Relaxed structures: Sn6GeSi5

One point defect at a time was put into Sn6GeSi5: Si vacancy (site 1 of 5); Li interstitial. The perfect cell has 24 atoms. Its lattice was held, and the atoms relaxed.

Sn6GeSi5 (P1), relaxed in r2SCAN (VASP):
24
Lattice="0 -8.4711 0 2.4797 4.2356 -6.9803 8.6213 -2.1178 6.9599" pbc="T T T"
Si 3.606 -2.118 -5.129
Si 3.606 2.117 -5.129
Sn 7.433 -4.238 -2.707
Si 3.566 -2.118 -2.693
Sn 7.433 -0.002 -2.707
Si 3.566 2.117 -2.693
Si 2.613 -4.235 -1.836
Si 2.613 0.001 -1.836
Sn 5.962 -6.355 -1.749
Sn 5.962 -2.12 -1.749
Si 6.065 -6.354 0.848
Si 6.065 -2.119 0.848
Sn 2.421 -8.472 0.861
Sn 2.421 -4.237 0.861
Si 9.985 -4.236 0.988
Si 9.985 0 0.988
Sn 8.598 -6.353 1.605
Ge 5.009 -4.236 1.64
Sn 8.598 -2.117 1.605
Ge 5.009 0 1.64
Sn 8.806 -6.35 4.355
Sn 8.806 -2.114 4.355
Sn 7.472 -8.467 5.428
Sn 7.472 -4.232 5.428

Sn6GeSi5 (P1), relaxed in PBEsol (GPAW):
24
Lattice="0 -8.4245 0 2.4722 4.2122 -6.9624 8.5915 -2.1061 6.9407" pbc="T T T"
Si 3.604 -2.107 -5.115
Si 3.604 2.106 -5.115
Sn 7.415 -4.215 -2.701
Si 3.542 -2.107 -2.689
Sn 7.415 -0.003 -2.701
Si 3.542 2.105 -2.689
Si 2.623 -4.211 -1.824
Si 2.623 0.001 -1.824
Sn 5.933 -6.321 -1.746
Sn 5.933 -2.109 -1.746
Si 6.041 -6.318 0.842
Si 6.041 -2.106 0.842
Sn 2.406 -8.426 0.854
Sn 2.406 -4.213 0.854
Si 9.955 -4.213 0.991
Si 9.955 -0.001 0.991
Sn 8.56 -6.318 1.598
Ge 4.983 -4.212 1.635
Sn 8.56 -2.106 1.598
Ge 4.983 0 1.635
Sn 8.79 -6.315 4.337
Sn 8.79 -2.103 4.337
Sn 7.444 -8.421 5.418
Sn 7.444 -4.208 5.418

A neutral Si vacancy (site 1 of 5) in Sn6GeSi5 (P1), 24-atom cell, relaxed in r2SCAN (VASP):
23
Lattice="0 -8.4711 0 2.4797 4.2356 -6.9803 8.6213 -2.1178 6.9599" pbc="T T T"
Si 3.76 -2.119 -5.222
Si 3.73 2.108 -5.114
Si 3.706 2.093 -2.652
Sn 7.227 -3.745 -2.593
Sn 4.081 -2.125 -2.574
Sn 7.233 -0.482 -2.577
Si 2.736 0.063 -1.757
Sn 6.18 2.113 -1.779
Si 2.801 -4.341 -1.745
Si 6.175 -6.351 0.85
Sn 2.582 -4.254 0.892
Si 6.149 -2.113 0.886
Sn 2.569 0.004 0.886
Si 10.106 -4.217 0.984
Si 10.102 -0.015 1.017
Sn 8.723 -6.344 1.634
Ge 5.146 -4.255 1.732
Sn 8.685 -2.12 1.654
Ge 5.146 0.023 1.729
Sn 8.982 -6.298 4.404
Sn 8.849 -2.13 4.431
Sn 7.441 -8.395 5.394
Sn 7.405 -4.279 5.437

A neutral Si vacancy (site 1 of 5) in Sn6GeSi5 (P1), 24-atom cell, relaxed in PBEsol (GPAW):
23
Lattice="0 -8.4245 0 2.4722 4.2122 -6.9624 8.5915 -2.1061 6.9407" pbc="T T T"
Si 3.765 -2.099 -5.189
Si 3.733 2.105 -5.101
Sn 7.121 -0.538 -2.563
Si 3.703 2.097 -2.644
Sn 7.183 -3.714 -2.546
Sn 4.113 -2.072 -2.545
Sn 6.178 2.093 -1.776
Si 2.812 -4.281 -1.735
Si 2.717 0.081 -1.741
Si 6.128 -2.12 0.747
Sn 2.584 -8.411 0.9
Si 6.136 -6.33 0.85
Sn 2.591 -4.225 0.897
Si 10.087 -4.191 0.991
Si 10.073 -0.023 1.022
Sn 8.682 -6.31 1.608
Sn 8.63 -2.114 1.632
Ge 5.147 -4.226 1.739
Ge 5.151 -0.009 1.749
Sn 8.965 -6.245 4.375
Sn 8.82 -2.143 4.411
Sn 7.412 -8.345 5.379
Sn 7.312 -4.269 5.423

A neutral Li interstitial in Sn6GeSi5 (P1), 24-atom cell, relaxed in r2SCAN (VASP):
25
Lattice="0 -8.4711 0 2.4797 4.2356 -6.9803 8.6213 -2.1178 6.9599" pbc="T T T"
Si 3.616 -2.122 -5.108
Si 3.605 2.123 -5.116
Sn 7.444 -0.003 -2.801
Sn 7.449 -4.237 -2.696
Si 3.56 -2.111 -2.693
Si 3.554 2.112 -2.697
Sn 5.964 -6.356 -1.768
Si 2.658 -4.234 -1.844
Sn 5.966 -2.119 -1.76
Si 2.654 -0.001 -1.835
Li 7.41 -0.015 -0.021
Sn 2.411 -8.468 0.849
Sn 2.374 -4.233 0.835
Si 6.033 -6.345 0.863
Si 6.038 -2.132 0.87
Si 10.01 -4.235 0.999
Si 9.984 0.001 1.004
Sn 8.601 -6.318 1.639
Ge 4.973 -4.237 1.56
Ge 4.993 -0.005 1.644
Sn 8.607 -2.153 1.655
Sn 8.839 -6.364 4.383
Sn 8.834 -2.094 4.399
Sn 7.483 -8.459 5.443
Sn 7.505 -4.233 5.412

A neutral Li interstitial in Sn6GeSi5 (P1), 24-atom cell, relaxed in PBEsol (GPAW):
25
Lattice="0 -8.4245 0 2.4722 4.2122 -6.9624 8.5915 -2.1061 6.9407" pbc="T T T"
Si 3.612 -2.112 -5.094
Si 3.599 2.115 -5.1
Sn 7.436 -0.012 -2.807
Sn 7.421 -4.216 -2.688
Si 3.55 -2.102 -2.686
Si 3.547 2.095 -2.689
Sn 5.947 -6.335 -1.762
Si 2.664 -4.214 -1.836
Si 2.653 -0.004 -1.824
Sn 5.944 -2.104 -1.75
Li 7.39 0 -0.031
Sn 2.349 -4.209 0.822
Sn 2.398 0.002 0.842
Si 6.011 -6.305 0.854
Si 6.02 -2.114 0.863
Si 9.978 -4.209 1.001
Si 9.949 0.006 1.008
Ge 4.939 -4.207 1.542
Sn 8.56 -6.278 1.638
Sn 8.571 -2.137 1.65
Ge 4.968 0 1.642
Sn 8.818 -6.339 4.37
Sn 8.808 -2.083 4.384
Sn 7.445 -8.417 5.435
Sn 7.482 -4.216 5.405
